Relaxed structures from a DFT study of interstitial C in AlN (P63mc)

They can include metastable forms and reference structures, such as a clean host or a free molecule. Learned potentials proposed many of the starting structures, and made any amorphous part.

A periodic cell (Al32CN32, charge +2), relaxed in HSE06:
65
Lattice="7.7677 2.6908 -4.9791 -1.5535 8.0724 -4.9791 7.7677 2.6908 4.9791" pbc="T T T"
N 7.821 9.793 -8.026
N 4.661 9.861 -8.036
Al 6.227 8.966 -7.435
Al 8.172 11.413 -7.251
N 7.765 6.314 -5.61
Al 7.737 4.489 -5.495
N 4.666 6.264 -5.536
N 9.334 8.947 -5.547
N 3.118 8.952 -5.547
N 6.223 8.961 -5.547
N 10.889 11.642 -5.547
Al 0.015 7.158 -4.954
Al 3.112 7.16 -4.952
Al 6.205 7.174 -4.966
Al 9.321 7.158 -4.964
Al 4.672 9.834 -4.958
Al 10.88 9.851 -4.957
Al 12.434 12.546 -4.965
Al 7.779 9.802 -4.913
N 7.236 4.777 -3.392
N 1.549 4.447 -3.081
N 4.576 4.472 -3.054
N 3.106 7.163 -3.051
N 6.172 7.234 -3.051
N 9.315 7.158 -3.056
N 12.398 7.173 -3.066
N 10.888 9.846 -3.061
N 4.68 9.869 -3.081
N 13.957 9.876 -3.064
N 10.954 4.455 -3.046
N 7.788 9.828 -3.035
C 8.167 4.244 -2.936
Al 3.051 3.556 -2.45
Al 1.601 6.198 -2.465
Al 4.646 6.273 -2.459
Al 10.875 6.25 -2.456
Al 3.19 8.949 -2.466
Al 9.361 8.97 -2.457
Al 12.428 8.956 -2.458
Al 10.882 11.607 -2.458
Al 5.912 3.448 -2.366
Al 7.728 6.591 -2.364
Al 6.203 9.015 -2.449
N 1.561 0.881 -0.581
N 3.102 3.564 -0.556
N 6.218 3.585 -0.555
N 13.938 6.244 -0.631
N 4.66 6.265 -0.572
N 7.761 6.258 -0.553
N 10.876 6.254 -0.568
N 9.33 8.948 -0.567
N 6.223 8.965 -0.555
N 9.367 3.547 -0.473
Al 3.12 1.772 0.026
Al 4.633 4.493 0.037
Al 6.18 7.175 0.038
Al 9.346 7.161 0.02
Al 12.414 7.166 0.011
Al 7.785 4.461 0.057
Al 10.923 4.487 0.066
N 10.906 4.467 1.944
N 7.768 4.472 2.001
Al 9.378 3.541 2.478
Al 6.149 3.56 2.454
Al 7.747 6.329 2.455

A periodic cell (Al32CN32, charge +1, net moment 1 μB), relaxed in HSE06:
65
Lattice="7.7677 2.6908 -4.9791 -1.5535 8.0724 -4.9791 7.7677 2.6908 4.9791" pbc="T T T"
N 4.642 9.819 -8.045
N 7.802 9.829 -8.022
Al 6.222 8.963 -7.435
N 7.768 6.279 -5.594
N 3.113 8.949 -5.551
N 10.882 11.633 -5.554
N 4.668 6.256 -5.538
N 6.228 8.947 -5.543
N 9.331 8.945 -5.55
Al 7.694 4.45 -5.335
Al 6.221 7.151 -4.953
Al 9.319 7.158 -4.963
Al 4.674 9.833 -4.976
Al 10.878 9.846 -4.962
Al 12.421 12.542 -4.975
Al 0.003 7.17 -4.949
Al 3.119 7.16 -4.949
Al 7.781 9.808 -4.917
N 7.237 4.426 -3.464
N 1.545 4.462 -3.056
N 4.565 4.46 -3.062
N 10.968 4.46 -3.059
N 3.121 7.155 -3.054
N 9.356 7.225 -3.065
N 12.408 7.175 -3.085
N 4.688 9.845 -3.098
N 10.888 9.854 -3.064
N 6.223 7.187 -3.04
N 7.781 9.836 -3.034
N 13.96 9.871 -3.05
C 8.217 4.65 -2.749
Al 1.587 6.228 -2.463
Al 4.668 6.256 -2.469
Al 10.877 6.26 -2.47
Al 3.181 8.944 -2.473
Al 6.213 8.984 -2.457
Al 9.359 8.993 -2.454
Al 12.428 8.955 -2.463
Al 10.87 11.611 -2.461
Al 5.969 3.452 -2.437
Al 3.053 3.558 -2.448
Al 9.635 3.424 -2.305
Al 7.808 6.545 -2.336
N 13.899 6.217 -0.69
N 1.548 0.884 -0.586
N 3.102 3.564 -0.557
N 6.224 3.579 -0.591
N 4.664 6.265 -0.575
N 10.857 6.254 -0.574
N 6.215 8.966 -0.558
N 9.328 8.964 -0.557
N 9.369 3.539 -0.467
N 7.761 6.304 -0.492
Al 3.112 1.77 0.02
Al 4.645 4.484 0.016
Al 7.786 4.475 0.032
Al 9.343 7.18 0.047
Al 12.408 7.152 0.003
Al 10.913 4.48 0.059
Al 6.183 7.182 0.05
N 7.76 4.469 1.949
N 10.889 4.467 1.941
Al 6.164 3.553 2.428
Al 9.343 3.557 2.483
Al 7.749 6.299 2.469

A periodic cell (Al32CN32, net moment 2 μB), relaxed in HSE06:
65
Lattice="7.7677 2.6908 -4.9791 -1.5535 8.0724 -4.9791 7.7677 2.6908 4.9791" pbc="T T T"
N 7.83 9.794 -8.036
N 4.658 9.859 -8.045
Al 3.119 8.938 -7.436
Al 6.23 8.976 -7.449
N 7.764 6.334 -5.671
N 6.223 8.972 -5.552
N 4.672 6.262 -5.538
N 3.113 8.939 -5.544
N 9.345 8.936 -5.543
N 10.904 11.638 -5.543
Al 7.715 4.514 -5.279
Al 4.666 4.464 -4.964
Al 9.307 7.146 -4.973
Al 0.014 7.17 -4.958
Al 6.223 7.172 -4.967
Al 10.884 9.849 -4.956
Al 12.439 12.563 -4.971
Al 3.118 7.154 -4.948
Al 4.66 9.834 -4.949
Al 7.793 9.8 -4.904
N 7.316 4.818 -3.504
N 10.942 4.447 -3.053
N 1.571 4.454 -3.085
N 3.115 7.155 -3.05
N 6.179 7.238 -3.053
N 9.314 7.155 -3.066
N 12.391 7.178 -3.064
N 4.676 9.852 -3.072
N 10.879 9.851 -3.057
N 13.95 9.877 -3.074
N 4.608 4.462 -3.048
N 7.783 9.827 -3.024
Al 3.084 3.56 -2.45
C 7.963 4.288 -2.478
Al 1.595 6.21 -2.464
Al 10.866 6.243 -2.465
Al 4.668 6.265 -2.475
Al 3.169 8.946 -2.463
Al 9.343 8.951 -2.459
Al 12.428 8.958 -2.461
Al 6.092 3.523 -2.403
Al 7.733 6.398 -2.436
Al 6.211 8.994 -2.445
Al 9.599 3.406 -2.293
N 13.935 6.24 -0.675
N 1.544 0.89 -0.592
N 3.089 3.559 -0.556
N 10.875 6.248 -0.569
N 4.662 6.262 -0.577
N 6.221 8.977 -0.553
N 9.339 8.957 -0.568
N 6.151 3.553 -0.51
N 7.756 6.313 -0.541
N 9.437 3.506 -0.424
Al 7.794 4.449 -0.104
Al 3.105 1.765 0.023
Al 4.623 4.48 0.035
Al 6.191 7.184 0.024
Al 9.338 7.166 0.016
Al 10.932 4.474 0.075
N 7.768 4.474 1.889
N 10.906 4.472 1.956
Al 6.186 3.575 2.418
Al 7.756 6.295 2.411
Al 9.336 3.567 2.458

A periodic cell (Al32CN32, charge -1, net moment 1 μB), relaxed in HSE06:
65
Lattice="7.7677 2.6908 -4.9791 -1.5535 8.0724 -4.9791 7.7677 2.6908 4.9791" pbc="T T T"
N 4.684 9.783 -7.99
N 7.793 9.89 -8.038
Al 3.117 8.96 -7.446
Al 6.257 8.957 -7.443
N 4.679 6.262 -5.558
N 6.283 8.941 -5.563
N 3.148 8.957 -5.568
N 9.356 8.985 -5.552
N 7.85 6.328 -5.549
N 10.88 11.62 -5.532
Al 4.714 9.856 -5.08
Al 6.252 7.141 -4.961
Al 0.009 7.216 -4.96
Al 3.134 7.183 -4.96
C 6.453 3.742 -4.874
Al 4.607 4.475 -4.899
Al 9.375 7.221 -4.944
Al 7.803 9.86 -4.948
Al 10.891 9.86 -4.943
Al 12.425 12.512 -4.924
Al 8.069 4.616 -4.821
N 12.411 7.222 -3.2
N 4.705 9.812 -3.198
N 3.119 7.206 -3.066
N 6.246 7.171 -3.061
N 14.004 9.861 -3.055
N 1.541 4.503 -3.044
N 4.561 4.546 -2.973
N 10.945 4.51 -3.041
N 9.359 7.212 -3.047
N 7.795 9.874 -3.049
N 10.886 9.864 -3.05
N 7.938 4.571 -2.921
Al 6.246 3.627 -2.758
Al 0.015 3.577 -2.467
Al 1.58 6.295 -2.472
Al 4.665 6.316 -2.466
Al 10.93 6.31 -2.452
Al 3.171 8.998 -2.461
Al 6.23 8.979 -2.501
Al 12.447 8.957 -2.488
Al 3.081 3.593 -2.449
Al 9.41 3.597 -2.416
Al 7.817 6.332 -2.422
Al 9.345 8.985 -2.447
N 13.499 6.04 -1.044
N 1.689 0.921 -0.582
N 3.114 3.584 -0.567
N 6.249 3.594 -0.641
N 4.681 6.328 -0.583
N 6.228 8.992 -0.59
N 9.332 8.988 -0.552
N 9.371 3.573 -0.538
N 7.766 6.323 -0.543
N 10.805 6.296 -0.543
Al 4.686 4.507 -0.103
Al 7.795 4.497 -0.061
Al 3.208 1.808 0.035
Al 10.903 4.5 0.023
Al 6.223 7.199 0.027
Al 9.303 7.203 0.049
N 7.796 4.489 1.875
N 10.9 4.499 1.916
Al 6.198 3.564 2.215
Al 9.346 3.604 2.5

A periodic cell (Al32CN32, charge -2), relaxed in HSE06:
65
Lattice="7.7677 2.6908 -4.9791 -1.5535 8.0724 -4.9791 7.7677 2.6908 4.9791" pbc="T T T"
N 4.673 9.741 -7.955
N 7.793 9.892 -8.028
Al 3.11 8.948 -7.442
Al 6.251 8.951 -7.441
N 4.674 6.281 -5.574
N 7.867 6.348 -5.561
N 6.297 8.93 -5.56
N 3.133 8.954 -5.563
N 9.359 8.982 -5.549
N 10.874 11.596 -5.507
Al 4.716 9.855 -5.104
Al 6.258 7.123 -4.962
Al -0.018 7.232 -4.952
Al 3.132 7.184 -4.953
Al 4.678 4.474 -4.933
Al 9.385 7.217 -4.937
Al 7.806 9.86 -4.945
Al 10.897 9.854 -4.935
Al 12.435 12.585 -4.935
C 6.455 3.729 -4.831
Al 8.023 4.622 -4.829
N 12.404 7.235 -3.231
N 4.716 9.804 -3.23
N 3.123 7.22 -3.058
N 6.251 7.169 -3.064
N 14.008 9.856 -3.06
N 1.539 4.511 -3.043
N 4.556 4.546 -2.972
N 10.957 4.515 -3.031
N 9.368 7.211 -3.038
N 7.796 9.877 -3.045
N 10.874 9.85 -3.044
N 7.953 4.578 -2.915
Al 6.255 3.604 -2.823
Al 0.017 3.578 -2.469
Al 3.085 3.596 -2.458
Al 1.585 6.302 -2.468
Al 4.666 6.309 -2.473
Al 6.225 8.979 -2.505
Al 12.445 8.957 -2.496
Al 9.416 3.606 -2.413
Al 7.821 6.33 -2.42
Al 10.956 6.314 -2.43
Al 3.193 9.024 -2.428
Al 9.34 8.98 -2.436
N 13.424 5.965 -1.078
N 6.256 3.591 -0.655
N 1.682 0.934 -0.579
N 3.117 3.582 -0.572
N 4.686 6.326 -0.59
N 6.229 8.988 -0.6
N 9.374 3.574 -0.532
N 7.763 6.323 -0.539
N 10.796 6.311 -0.528
N 9.318 9.002 -0.542
Al 4.697 4.501 -0.124
Al 7.789 4.492 -0.059
Al 3.201 1.812 0.043
Al 10.917 4.508 0.022
Al 6.218 7.21 0.022
Al 9.299 7.212 0.053
N 7.789 4.487 1.881
N 10.895 4.498 1.917
Al 6.179 3.56 2.236
Al 9.341 3.609 2.506

A periodic cell (Al32CN32, charge +4), relaxed in DD-RSH-CAM:
65
Lattice="7.7677 2.6908 -4.9791 -1.5535 8.0724 -4.9791 7.7677 2.6908 4.9791" pbc="T T T"
N 4.684 9.859 -8.053
Al 3.082 9.049 -7.501
N 8.036 9.601 -7.477
Al 6.13 8.915 -7.354
C 8.787 8.688 -6.708
N 4.695 6.254 -5.632
N 3.087 9.039 -5.631
N 10.816 11.645 -5.562
N 6.144 8.967 -5.457
N 7.739 6.233 -5.441
N 9.122 8.881 -5.426
Al 3.315 7.313 -5.135
Al 4.643 4.481 -4.966
Al 4.596 9.927 -4.954
Al 10.884 9.902 -4.971
Al 12.393 12.554 -4.973
Al 7.733 4.416 -4.922
Al 6.186 7.147 -4.936
Al 9.289 7.03 -4.805
Al 7.599 9.941 -4.81
Al 1.613 6.343 -3.669
N 3.15 7.218 -3.263
N 10.826 4.405 -3.059
N 4.609 4.489 -3.057
N 6.155 7.132 -3.074
N 12.433 7.177 -3.08
N 4.597 9.894 -3.07
N 10.85 9.9 -3.09
N 13.963 9.887 -3.066
N 7.79 4.376 -3.03
N 9.294 7.153 -2.856
N 7.72 9.893 -2.859
Al 9.361 9.015 -2.569
Al 6.183 3.568 -2.462
N 1.442 4.895 -2.499
Al 7.625 6.167 -2.516
Al 10.978 6.19 -2.53
Al 4.595 6.267 -2.497
Al 3.075 8.947 -2.492
Al 6.05 8.894 -2.53
Al 12.426 8.951 -2.526
Al -0.113 3.607 -2.354
Al 9.34 3.561 -2.311
Al 3.11 3.671 -2.321
Al 9.291 7.09 -0.764
Al 7.649 9.901 -0.767
N 1.531 0.925 -0.61
N 6.19 3.617 -0.573
N 4.593 6.285 -0.593
N 7.692 6.273 -0.621
N 10.887 6.266 -0.628
N 13.954 6.263 -0.561
N 6.136 8.939 -0.631
N 9.311 8.984 -0.537
N 3.081 3.575 -0.449
N 9.281 3.612 -0.436
Al 3.083 1.753 0.03
Al 4.654 4.498 0.027
Al 7.705 4.529 0.047
Al 10.857 4.524 0.047
Al 6.173 7.183 0.008
N 7.734 4.578 1.937
N 10.841 4.619 1.931
Al 6.201 3.602 2.529
Al 9.297 3.761 2.471

A periodic cell (Al32CN32, charge +3, net moment 1 μB), relaxed in DD-RSH-CAM:
65
Lattice="7.7677 2.6908 -4.9791 -1.5535 8.0724 -4.9791 7.7677 2.6908 4.9791" pbc="T T T"
C 6.217 10.762 -8.417
N 4.98 10.048 -8.132
N 7.459 10.045 -8.129
Al 6.216 8.799 -7.344
N 4.65 6.282 -5.566
N 7.767 6.262 -5.556
N 3.128 8.983 -5.584
N 9.308 8.977 -5.579
N 10.889 11.669 -5.555
N 6.22 8.944 -5.523
Al 7.771 4.449 -5.127
Al 12.461 12.573 -5.127
Al 6.207 7.13 -4.961
Al 3.107 7.176 -4.982
Al 9.316 7.161 -4.982
Al 4.664 9.867 -4.954
Al 7.773 9.863 -4.952
Al 10.885 9.878 -4.982
N 7.771 4.118 -3.153
N 1.519 4.502 -3.081
N 4.618 4.51 -3.083
N 10.907 4.505 -3.083
N 6.211 7.139 -3.081
N 3.076 7.198 -3.081
N 9.321 7.162 -3.081
N 12.416 7.183 -3.079
N 13.981 9.829 -3.083
N 4.67 9.861 -3.078
N 7.786 9.857 -3.074
N 10.887 9.875 -3.081
Al 3.082 3.596 -2.481
Al 4.641 6.297 -2.481
Al 10.894 6.295 -2.478
Al 12.423 8.945 -2.478
Al 3.129 8.986 -2.484
Al 6.219 8.962 -2.529
Al 9.332 8.964 -2.487
Al 6.064 3.675 -2.37
Al 9.47 3.672 -2.365
Al 1.671 6.211 -2.439
Al 7.769 6.433 -2.435
Al 10.742 11.582 -2.435
N 1.588 0.908 -0.647
N 3.101 3.597 -0.595
N 6.198 3.597 -0.55
N 4.65 6.28 -0.594
N 7.766 6.254 -0.605
N 10.867 6.287 -0.587
N 13.96 6.292 -0.645
N 6.222 8.935 -0.647
N 9.318 8.972 -0.58
N 9.347 3.596 -0.544
Al 7.748 9.878 -0.148
Al 3.109 1.812 -0.012
Al 4.627 4.504 0.028
Al 7.769 4.482 0.025
Al 10.911 4.515 0.018
Al 6.199 7.165 -0.012
Al 9.321 7.176 -0.003
Al 12.421 7.18 -0.019
N 7.776 4.48 1.901
N 10.905 4.507 1.898
Al 6.202 3.595 2.45
Al 9.33 3.589 2.45
Al 7.765 6.252 2.495

A periodic cell (Al32CN32, charge +2), relaxed in DD-RSH-CAM:
65
Lattice="7.7677 2.6908 -4.9791 -1.5535 8.0724 -4.9791 7.7677 2.6908 4.9791" pbc="T T T"
N 7.824 9.793 -8.025
N 4.658 9.862 -8.037
Al 6.226 8.967 -7.433
Al 8.176 11.411 -7.251
N 7.765 6.312 -5.613
Al 7.737 4.49 -5.498
N 4.666 6.265 -5.535
N 9.334 8.947 -5.548
N 3.118 8.953 -5.547
N 6.223 8.96 -5.545
N 10.889 11.642 -5.548
Al 4.648 4.476 -4.968
Al 0.014 7.159 -4.954
Al 3.111 7.16 -4.951
Al 6.206 7.173 -4.965
Al 9.32 7.158 -4.964
Al 4.672 9.834 -4.958
Al 10.879 9.852 -4.956
Al 12.434 12.547 -4.967
Al 7.778 9.802 -4.913
N 7.242 4.774 -3.385
N 1.549 4.447 -3.082
N 4.576 4.47 -3.053
N 3.108 7.162 -3.051
N 9.313 7.16 -3.055
N 12.396 7.171 -3.065
N 10.888 9.847 -3.061
N 4.681 9.869 -3.082
N 13.958 9.878 -3.063
N 10.955 4.452 -3.044
N 6.174 7.235 -3.05
N 7.789 9.828 -3.036
C 8.168 4.243 -2.937
Al 3.05 3.556 -2.451
Al 1.602 6.196 -2.466
Al 10.874 6.25 -2.454
Al 4.647 6.273 -2.457
Al 3.192 8.949 -2.467
Al 6.203 9.016 -2.45
Al 9.362 8.971 -2.457
Al 12.429 8.955 -2.458
Al 10.881 11.606 -2.457
Al 5.907 3.445 -2.364
Al 7.727 6.596 -2.362
N 1.56 0.882 -0.585
N 3.101 3.564 -0.556
N 6.215 3.584 -0.556
N 13.94 6.245 -0.635
N 4.659 6.265 -0.57
N 7.76 6.261 -0.554
N 10.877 6.255 -0.566
N 9.329 8.949 -0.567
N 6.223 8.965 -0.555
N 9.37 3.545 -0.477
Al 3.12 1.772 0.026
Al 4.631 4.493 0.039
Al 6.178 7.176 0.041
Al 9.346 7.162 0.021
Al 7.784 4.461 0.053
Al 10.923 4.487 0.066
N 10.905 4.467 1.943
N 7.768 4.472 1.997
Al 9.378 3.541 2.476
Al 6.149 3.56 2.453
Al 7.747 6.329 2.454

A periodic cell (Al32CN32, charge +1, net moment 1 μB), relaxed in DD-RSH-CAM:
65
Lattice="7.7677 2.6908 -4.9791 -1.5535 8.0724 -4.9791 7.7677 2.6908 4.9791" pbc="T T T"
N 4.639 9.82 -8.046
N 7.805 9.828 -8.02
Al 6.221 8.964 -7.434
N 7.766 6.277 -5.596
N 3.114 8.949 -5.551
N 10.882 11.634 -5.554
N 4.668 6.257 -5.538
N 6.228 8.947 -5.542
N 9.332 8.945 -5.549
Al 7.694 4.449 -5.335
Al 6.221 7.151 -4.953
Al 9.318 7.158 -4.962
Al 4.674 9.833 -4.974
Al 10.878 9.847 -4.961
Al 12.421 12.543 -4.977
Al 0.003 7.17 -4.949
Al 3.118 7.16 -4.949
Al 7.781 9.81 -4.918
N 7.239 4.416 -3.466
N 1.545 4.462 -3.056
N 4.565 4.459 -3.06
N 10.969 4.459 -3.058
N 3.121 7.155 -3.053
N 9.354 7.224 -3.062
N 12.408 7.174 -3.084
N 4.689 9.846 -3.097
N 10.888 9.854 -3.064
N 6.225 7.188 -3.038
N 7.781 9.838 -3.036
N 13.961 9.872 -3.05
C 8.213 4.646 -2.756
Al 1.587 6.226 -2.462
Al 4.668 6.257 -2.466
Al 10.877 6.261 -2.468
Al 3.182 8.944 -2.474
Al 6.214 8.984 -2.458
Al 9.359 8.993 -2.455
Al 12.429 8.956 -2.463
Al 10.87 11.611 -2.461
Al 5.966 3.452 -2.438
Al 3.053 3.558 -2.449
Al 9.637 3.423 -2.309
Al 7.809 6.545 -2.333
N 13.901 6.219 -0.691
N 1.548 0.884 -0.587
N 3.101 3.565 -0.558
N 6.222 3.578 -0.592
N 4.665 6.265 -0.573
N 10.859 6.255 -0.572
N 6.215 8.967 -0.558
N 9.328 8.965 -0.558
N 9.369 3.539 -0.473
N 7.761 6.307 -0.491
Al 3.113 1.771 0.02
Al 4.644 4.484 0.018
Al 7.785 4.476 0.032
Al 9.343 7.18 0.049
Al 12.408 7.153 0.003
Al 10.912 4.479 0.058
Al 6.185 7.183 0.052
N 7.76 4.469 1.947
N 10.887 4.466 1.94
Al 6.164 3.553 2.43
Al 9.343 3.557 2.483
Al 7.75 6.3 2.47

A periodic cell (Al32CN32, net moment 2 μB), relaxed in DD-RSH-CAM:
65
Lattice="7.7677 2.6908 -4.9791 -1.5535 8.0724 -4.9791 7.7677 2.6908 4.9791" pbc="T T T"
N 7.834 9.793 -8.031
N 4.657 9.858 -8.047
Al 3.119 8.938 -7.437
Al 6.23 8.98 -7.444
N 7.763 6.333 -5.668
N 4.67 6.26 -5.54
N 3.111 8.94 -5.545
N 9.345 8.934 -5.545
N 6.225 8.969 -5.548
N 10.905 11.637 -5.545
Al 7.712 4.516 -5.268
Al 4.666 4.463 -4.961
Al 9.309 7.146 -4.975
Al 0.014 7.171 -4.954
Al 3.117 7.155 -4.951
Al 6.219 7.171 -4.965
Al 4.66 9.837 -4.953
Al 10.884 9.848 -4.956
Al 12.437 12.562 -4.972
Al 7.795 9.803 -4.906
N 7.321 4.818 -3.501
N 1.569 4.452 -3.086
N 3.119 7.155 -3.053
N 6.179 7.241 -3.051
N 9.313 7.159 -3.068
N 12.39 7.175 -3.061
N 4.677 9.856 -3.075
N 10.877 9.85 -3.057
N 13.955 9.879 -3.071
N 10.945 4.443 -3.049
N 4.607 4.459 -3.045
N 7.782 9.833 -3.026
Al 3.084 3.559 -2.452
C 7.973 4.286 -2.497
Al 1.598 6.208 -2.467
Al 10.862 6.24 -2.461
Al 4.668 6.264 -2.472
Al 3.171 8.946 -2.464
Al 9.341 8.953 -2.46
Al 12.428 8.958 -2.464
Al 6.093 3.521 -2.407
Al 7.732 6.401 -2.444
Al 6.21 8.995 -2.448
Al 9.6 3.404 -2.293
N 13.937 6.243 -0.672
N 1.54 0.891 -0.59
N 3.091 3.558 -0.556
N 10.876 6.25 -0.566
N 4.663 6.263 -0.574
N 6.221 8.978 -0.554
N 9.337 8.957 -0.569
N 6.151 3.555 -0.517
N 7.753 6.315 -0.549
N 9.439 3.506 -0.428
Al 7.795 4.451 -0.106
Al 3.103 1.764 0.026
Al 4.626 4.479 0.038
Al 6.193 7.185 0.028
Al 9.334 7.164 0.014
Al 10.932 4.472 0.073
N 7.766 4.474 1.886
N 10.903 4.469 1.953
Al 6.186 3.576 2.426
Al 7.756 6.292 2.419
Al 9.332 3.571 2.463

A periodic cell (Al32CN32, charge -1, net moment 1 μB), relaxed in DD-RSH-CAM:
65
Lattice="7.7677 2.6908 -4.9791 -1.5535 8.0724 -4.9791 7.7677 2.6908 4.9791" pbc="T T T"
N 4.683 9.78 -7.991
N 7.792 9.889 -8.038
Al 3.119 8.959 -7.445
Al 6.256 8.957 -7.442
N 4.679 6.265 -5.558
N 6.282 8.944 -5.562
N 3.147 8.958 -5.568
N 9.356 8.986 -5.553
N 7.851 6.331 -5.549
N 10.879 11.619 -5.533
Al 4.712 9.855 -5.074
Al 6.253 7.144 -4.96
Al 0.011 7.215 -4.961
Al 3.133 7.184 -4.96
C 6.454 3.743 -4.875
Al 4.607 4.476 -4.901
Al 9.376 7.223 -4.945
Al 7.803 9.862 -4.949
Al 10.891 9.861 -4.945
Al 12.423 12.509 -4.924
Al 8.069 4.619 -4.823
N 12.412 7.221 -3.196
N 4.704 9.815 -3.193
N 3.12 7.205 -3.066
N 6.246 7.171 -3.061
N 10.885 9.864 -3.051
N 14.005 9.861 -3.056
N 1.543 4.503 -3.046
N 4.562 4.546 -2.976
N 10.944 4.509 -3.043
N 9.357 7.213 -3.048
N 7.794 9.875 -3.05
N 7.936 4.571 -2.926
Al 6.245 3.624 -2.758
Al 0.017 3.579 -2.467
Al 3.084 3.595 -2.45
Al 1.58 6.294 -2.472
Al 4.665 6.314 -2.465
Al 10.928 6.309 -2.454
Al 3.168 8.997 -2.463
Al 6.23 8.979 -2.5
Al 12.447 8.958 -2.489
Al 9.407 3.598 -2.417
Al 7.817 6.33 -2.423
Al 9.345 8.986 -2.448
N 13.498 6.04 -1.041
N 1.688 0.922 -0.58
N 3.115 3.586 -0.569
N 6.248 3.594 -0.634
N 4.681 6.326 -0.583
N 6.229 8.99 -0.589
N 9.333 8.987 -0.554
N 9.37 3.574 -0.54
N 7.769 6.322 -0.545
N 10.807 6.295 -0.544
Al 4.685 4.507 -0.098
Al 7.795 4.497 -0.059
Al 3.207 1.809 0.033
Al 10.902 4.498 0.024
Al 6.224 7.196 0.026
Al 9.305 7.201 0.047
N 7.796 4.489 1.877
N 10.901 4.5 1.916
Al 6.198 3.566 2.223
Al 9.347 3.604 2.5

A periodic cell (Al32CN32, charge -2), relaxed in DD-RSH-CAM:
65
Lattice="7.7677 2.6908 -4.9791 -1.5535 8.0724 -4.9791 7.7677 2.6908 4.9791" pbc="T T T"
N 4.673 9.741 -7.957
N 7.792 9.892 -8.028
Al 3.112 8.948 -7.442
Al 6.249 8.951 -7.44
N 4.675 6.282 -5.574
N 7.868 6.35 -5.56
N 6.294 8.932 -5.561
N 3.134 8.955 -5.563
N 9.359 8.983 -5.549
N 10.873 11.597 -5.509
Al 4.715 9.855 -5.097
Al 6.26 7.126 -4.961
Al -0.016 7.231 -4.952
Al 3.133 7.185 -4.954
Al 4.679 4.473 -4.935
Al 9.386 7.219 -4.939
Al 7.806 9.861 -4.946
Al 10.897 9.856 -4.937
Al 12.434 12.585 -4.937
C 6.456 3.73 -4.832
Al 8.024 4.623 -4.83
N 12.405 7.234 -3.226
N 4.715 9.806 -3.224
N 3.123 7.217 -3.059
N 6.25 7.168 -3.063
N 14.008 9.856 -3.06
N 1.541 4.51 -3.045
N 4.556 4.545 -2.974
N 10.956 4.514 -3.033
N 9.366 7.212 -3.04
N 7.796 9.878 -3.046
N 10.874 9.851 -3.046
N 7.953 4.578 -2.918
Al 6.254 3.603 -2.824
Al 0.019 3.579 -2.469
Al 3.087 3.598 -2.458
Al 1.585 6.301 -2.469
Al 4.666 6.307 -2.472
Al 6.226 8.979 -2.504
Al 12.445 8.959 -2.497
Al 9.413 3.607 -2.414
Al 7.822 6.328 -2.421
Al 10.953 6.313 -2.432
Al 3.189 9.022 -2.431
Al 9.34 8.981 -2.438
N 13.422 5.963 -1.074
N 1.682 0.934 -0.578
N 3.118 3.584 -0.573
N 6.255 3.592 -0.647
N 4.685 6.325 -0.589
N 6.23 8.987 -0.599
N 9.373 3.575 -0.534
N 7.765 6.322 -0.541
N 10.797 6.309 -0.53
N 9.319 9 -0.544
Al 4.696 4.502 -0.117
Al 7.788 4.492 -0.057
Al 3.201 1.812 0.041
Al 10.915 4.507 0.022
Al 6.219 7.207 0.022
Al 9.302 7.21 0.051
N 7.788 4.487 1.883
N 10.896 4.499 1.917
Al 6.178 3.559 2.245
Al 9.343 3.61 2.506

A periodic cell (Al32CN32, charge +1, net moment 1 μB), relaxed in HSE06:
65
Lattice="7.7677 2.6908 -4.9791 -1.5535 8.0724 -4.9791 7.7677 2.6908 4.9791" pbc="T T T"
N 4.636 9.811 -8.044
N 7.835 9.798 -8.038
Al 3.105 8.925 -7.433
Al 6.231 8.976 -7.449
N 7.779 6.381 -5.669
N 6.226 8.997 -5.553
N 9.348 8.977 -5.554
N 4.683 6.283 -5.538
N 3.115 8.966 -5.536
N 10.9 11.663 -5.55
Al 7.761 4.566 -5.335
Al 4.685 4.49 -4.953
Al 0.023 7.183 -4.959
Al 6.224 7.205 -4.976
Al 9.331 7.189 -4.975
Al 10.894 9.874 -4.962
Al 12.443 12.568 -4.963
Al 3.126 7.173 -4.949
Al 4.668 9.845 -4.932
Al 7.791 9.836 -4.92
N 7.554 4.974 -3.464
N 1.586 4.471 -3.098
N 3.131 7.174 -3.054
N 9.353 7.215 -3.066
N 6.188 7.271 -3.062
N 4.675 9.885 -3.056
N 10.892 9.861 -3.064
N 13.973 9.884 -3.085
N 4.655 4.471 -3.04
N 10.924 4.474 -3.043
N 12.414 7.192 -3.05
N 7.79 9.863 -3.038
C 7.849 4.013 -2.749
Al 3.094 3.582 -2.457
Al 1.613 6.228 -2.473
Al 4.684 6.283 -2.469
Al 10.884 6.275 -2.456
Al 3.168 8.966 -2.463
Al 9.361 8.998 -2.461
Al 12.441 8.977 -2.463
Al 7.762 6.559 -2.437
Al 6.213 9.031 -2.448
Al 6.003 3.419 -2.336
Al 9.62 3.398 -2.305
N 1.562 0.909 -0.586
N 3.11 3.588 -0.558
N 4.674 6.282 -0.575
N 7.78 6.275 -0.591
N 10.901 6.277 -0.564
N 13.981 6.278 -0.615
N 6.233 8.986 -0.557
N 9.342 8.974 -0.572
N 6.189 3.581 -0.492
N 9.387 3.571 -0.467
Al 3.113 1.794 0.03
Al 7.785 4.473 0.032
Al 6.207 7.189 0.016
Al 9.357 7.18 0.003
Al 4.64 4.508 0.05
Al 10.932 4.502 0.062
N 7.777 4.5 1.949
N 10.908 4.488 1.945
Al 7.773 6.34 2.428
Al 6.187 3.594 2.469
Al 9.359 3.584 2.483
